Relaxed structures: Mg4CdZnAs4

One point defect at a time was put into Mg4CdZnAs4: As vacancy (next to 1 Cd, 4 Mg and 2 Zn); Cd-on-As antisite (next to 1 Cd, 4 Mg and 2 Zn); Zn-on-As antisite (next to 1 Cd and 6 Mg). The perfect cell has 30 atoms. Its lattice was held, and the atoms relaxed.

Mg4CdZnAs4 (P1), relaxed in PBEsol (VASP):
30
Lattice="6.7278 -4.196 0.0277 0.0275 4.196 7.2938 -6.7003 -4.196 7.2662" pbc="T T T"
As 5.183 -4.193 1.239
As 1.567 -2.093 2.327
Mg 4.257 -2.095 2.446
Mg -0.012 0.001 3.594
As -1.458 -2.1 4.835
Cd 2.434 -6.299 4.861
Cd 2.434 -2.103 4.861
As 5.27 -2.1 4.862
Mg -2.443 -4.199 6.075
Mg -2.443 -0.003 6.075
Mg 4.285 -0.003 6.102
As 1.553 -4.201 6.252
As 1.553 -0.005 6.252
Mg -0.026 -6.297 7.296
Mg -0.026 -2.101 7.296
Mg -0.026 2.095 7.296
Zn -4.149 -4.191 8.515
As -1.517 -4.193 8.505
Zn 2.579 -4.191 8.542
As -1.517 0.003 8.505
Zn 2.579 0.005 8.542
As -5.133 -2.093 9.593
As 1.595 -2.093 9.62
Mg -2.443 -2.095 9.712
Mg -2.443 2.101 9.712
Mg 0.015 -4.195 10.888
Mg 0.015 0.001 10.888
Cd -4.266 -2.103 12.127
As -1.43 -2.1 12.128
As -5.148 -0.005 13.518

A neutral As vacancy (next to 1 Cd, 4 Mg and 2 Zn) in Mg4CdZnAs4 (P1), 30-atom cell, relaxed in PBEsol (VASP):
29
Lattice="6.7278 -4.196 0.0277 0.0275 4.196 7.2938 -6.7003 -4.196 7.2662" pbc="T T T"
As 5.244 -4.141 1.231
As 1.545 -2.175 2.396
Mg 4.24 -2.008 2.43
Mg -0.07 -0.106 3.709
Cd 2.492 -6.286 4.924
As -1.451 -2.163 4.914
Cd 2.446 -2.16 4.93
As 5.305 -2.102 4.855
Mg 4.274 0.053 6.044
Mg -2.388 -0.011 6.134
As 1.599 0.098 6.135
Mg -2.481 -4.302 6.204
As 1.633 -4.248 6.431
Mg -0.028 -6.377 7.078
Mg 0.069 -2.061 7.306
Mg 0.003 2.108 7.27
As -1.226 -4.279 8.502
Zn 2.632 0.061 8.477
As -1.527 -0.039 8.579
Zn 2.603 -4.166 8.737
Zn -4.572 -4.022 8.759
Mg -2.48 -2.276 9.553
As 1.691 -1.997 9.658
Mg -2.361 2.145 9.746
Mg -0.044 -0.065 10.917
Mg 0.032 -4.042 10.957
Cd -4.584 -2.036 11.449
As -1.542 -2.075 12.024
As -5.085 -0.07 13.522

A neutral Cd-on-As antisite (next to 1 Cd, 4 Mg and 2 Zn) in Mg4CdZnAs4 (P1), 30-atom cell, relaxed in PBEsol (VASP):
30
Lattice="6.7278 -4.196 0.0277 0.0275 4.196 7.2938 -6.7003 -4.196 7.2662" pbc="T T T"
As 5.298 -4.178 1.273
As 1.613 -2.111 2.327
Mg 4.326 -2.104 2.472
Mg 0.043 -0.145 3.764
Cd 2.483 -6.31 4.874
As -1.452 -2.138 4.872
As 5.326 -2.082 4.881
Cd 2.505 -2.043 4.85
Mg -2.446 0.016 6.05
Mg -2.461 -4.228 6.113
As 1.553 -4.146 6.135
Mg 4.291 0.012 6.147
As 1.585 -0.016 6.352
Mg -0.041 -6.252 7.019
Mg -0.023 -2.096 7.328
Mg 0.002 2.093 7.318
Zn -4.122 -4.223 8.544
As -1.434 -4.237 8.535
Zn 2.478 -4.12 8.466
As -1.585 -0.025 8.499
Zn 2.661 0.007 8.618
Cd -5.414 -2.089 9.459
Mg -2.542 -2.149 9.661
As 1.618 -2.055 9.65
Mg -2.41 2.102 9.723
Mg 0.02 -0.015 10.877
Mg 0.056 -4.078 11.008
Cd -4.435 -2.138 12.033
As -1.533 -2.093 12.074
As -5.12 -0.002 13.536

A neutral Zn-on-As antisite (next to 1 Cd and 6 Mg) in Mg4CdZnAs4 (P1), 30-atom cell, relaxed in PBEsol (VASP):
30
Lattice="6.7278 -4.196 0.0277 0.0275 4.196 7.2938 -6.7003 -4.196 7.2662" pbc="T T T"
As 5.042 -4.186 1.146
As 1.509 -2.016 2.25
Mg 4.13 -2.103 2.405
Mg 0.081 -3.984 3.433
Mg -0.055 0.053 3.586
As -1.472 -2.104 4.837
Cd 2.567 -6.345 4.918
Cd 2.354 -2.065 4.869
As 5.119 -2.106 4.861
Mg -2.123 -4.506 5.832
Mg 4.336 0.241 5.909
Mg -2.493 -0.014 6.132
As 1.432 0.028 6.216
As 1.504 -4.21 6.272
Mg -0.082 -2.096 7.34
Mg -0.155 2.08 7.289
Mg 0.007 -6.216 7.661
Zn -4.22 -4.121 8.334
As -1.675 -4.159 8.433
Zn 2.47 -0.025 8.475
Zn 2.535 -4.232 8.591
As -1.618 -0.08 8.598
As -5.025 -2.162 9.72
As 1.499 -2.119 9.686
Mg -2.514 2.112 9.698
Mg -2.275 -2.17 10.124
Mg -0.021 -4.513 10.692
Zn -0.32 -2.21 12.112
Cd -4.236 -1.961 12.314
As -5.49 0.151 13.435
